Crystal record: TiVW (Imma)

This crystal was modelled from ZrVW (Imma) by replacing Zr by Ti.

We optimised the atoms and lattice with plane-wave PBE in VASP, keeping the symmetry. For comparison we relaxed it with the machine-learned potential PET-OMat-S.

Computing times, on virtual CPUs of a shared server
Method | k-points | One run
PBE (VASP) | 9×9×9 | 2.3 min on 4 CPUs
PET-OMat-S | n/a | under 1 s on 1 CPU
One run is the wall time to compute the 6-atom cell from scratch, at fixed geometry with those k-points, plus any analysis of its bands, orbitals and charges, which differs between methods.

The density of states is a broadened average over interpolated bands, and can be 20% or more from the value at the Fermi level itself.

The crystal is orthorhombic (Imma). Its primitive cell in POSCAR format:
TiVW
1.0
-3.6316 2.6191 2.5408
-3.6316 -2.6191 -2.5408
3.6316 -2.6191 2.5408
V Ti W
2 2 2
Direct
0 0.5 0.5
0.5 0.5 0
0.1254 0.8754 0.25
0.8746 0.1246 0.75
0.5 0 0
0.5 0.5 0.5

Method | Formation energy (eV/atom) | Volume per atom (Å³) | Bulk modulus (GPa) | Density of states at E_F (states/eV per atom)
PBE | 0.012 | 16.11 | n/a | 1.37
PET-OMat-S | 0.002 | 16.11 | 170 | n/a

It has no band gap in PBE, and the states at the Fermi level are mainly Ti d and V d.

At 0 K, PET-OMat-S finds no imaginary vibration in a supercell of 48 atoms.